Relaxed structures: La6CuAuAl6Si4

Biaxial strain was applied to La6CuAuAl6Si4 in the (0001) plane. Positive strain is tensile. The atoms and the rest of the lattice relaxed, so that the only stress is the imposed one.

La6CuAuAl6Si4 (P-62m), +1.5% biaxial strain in the (0001) plane, relaxed in r2SCAN (VASP):
{"group": "P-62m", "cell": {"a": 7.369, "c": 8.733}, "sites": [["Al", "6i", 0, 0.2249, 0.2553], ["Au", "1a", 0, 0, 0], ["Cu", "1b", 0, 0, 0.5], ["La", "3f", 0, 0.5855, 0], ["La", "3g", 0, 0.5937, 0.5], ["Si", "4h", "1/3", "2/3", 0.2507]]}

La6CuAuAl6Si4 (P-62m), +1.5% biaxial strain in the (0001) plane, relaxed in PBEsol (VASP):
{"group": "P-62m", "cell": {"a": 7.278, "c": 8.65}, "sites": [["Al", "6i", 0, 0.2298, 0.2552], ["Au", "1a", 0, 0, 0], ["Cu", "1b", 0, 0, 0.5], ["La", "3f", 0, 0.5848, 0], ["La", "3g", 0, 0.5933, 0.5], ["Si", "4h", "1/3", "2/3", 0.2509]]}

La6CuAuAl6Si4 (P-62m), +3% biaxial strain in the (0001) plane, relaxed in r2SCAN (VASP):
{"group": "P-62m", "cell": {"a": 7.478, "c": 8.638}, "sites": [["Al", "6i", 0, 0.2218, 0.2557], ["Au", "1a", 0, 0, 0], ["Cu", "1b", 0, 0, 0.5], ["La", "3f", 0, 0.5873, 0], ["La", "3g", 0, 0.5947, 0.5], ["Si", "4h", "1/3", "2/3", 0.2506]]}

La6CuAuAl6Si4 (P-62m), +3% biaxial strain in the (0001) plane, relaxed in PBEsol (VASP):
{"group": "P-62m", "cell": {"a": 7.385, "c": 8.554}, "sites": [["Al", "6i", 0, 0.2275, 0.2555], ["Au", "1a", 0, 0, 0], ["Cu", "1b", 0, 0, 0.5], ["La", "3f", 0, 0.5866, 0], ["La", "3g", 0, 0.5943, 0.5], ["Si", "4h", "1/3", "2/3", 0.2509]]}

La6CuAuAl6Si4 (P-62m), +4.5% biaxial strain in the (0001) plane, relaxed in r2SCAN (VASP):
{"group": "P-62m", "cell": {"a": 7.587, "c": 8.548}, "sites": [["Al", "6i", 0, 0.2186, 0.2562], ["Au", "1a", 0, 0, 0], ["Cu", "1b", 0, 0, 0.5], ["La", "3f", 0, 0.5888, 0], ["La", "3g", 0, 0.5954, 0.5], ["Si", "4h", "1/3", "2/3", 0.2505]]}

La6CuAuAl6Si4 (P-62m), +4.5% biaxial strain in the (0001) plane, relaxed in PBEsol (VASP):
{"group": "P-62m", "cell": {"a": 7.493, "c": 8.458}, "sites": [["Al", "6i", 0, 0.225, 0.256], ["Au", "1a", 0, 0, 0], ["Cu", "1b", 0, 0, 0.5], ["La", "3f", 0, 0.5882, 0], ["La", "3g", 0, 0.5952, 0.5], ["Si", "4h", "1/3", "2/3", 0.2508]]}

La6CuAuAl6Si4 (P-62m), +4.5% biaxial strain in the (0001) plane, other dimensions held, relaxed in r2SCAN (VASP):
{"group": "P-62m", "cell": {"a": 7.587, "c": 8.83}, "sites": [["Al", "6i", 0, 0.2199, 0.2554], ["Au", "1a", 0, 0, 0], ["Cu", "1b", 0, 0, 0.5], ["La", "3f", 0, 0.5892, 0], ["La", "3g", 0, 0.5961, 0.5], ["Si", "4h", "1/3", "2/3", 0.2505]]}

La6CuAuAl6Si4 (P-62m), +4.5% biaxial strain in the (0001) plane, other dimensions held, relaxed in PBEsol (VASP):
{"group": "P-62m", "cell": {"a": 7.493, "c": 8.748}, "sites": [["Al", "6i", 0, 0.2261, 0.2552], ["Au", "1a", 0, 0, 0], ["Cu", "1b", 0, 0, 0.5], ["La", "3f", 0, 0.5883, 0], ["La", "3g", 0, 0.5954, 0.5], ["Si", "4h", "1/3", "2/3", 0.2507]]}
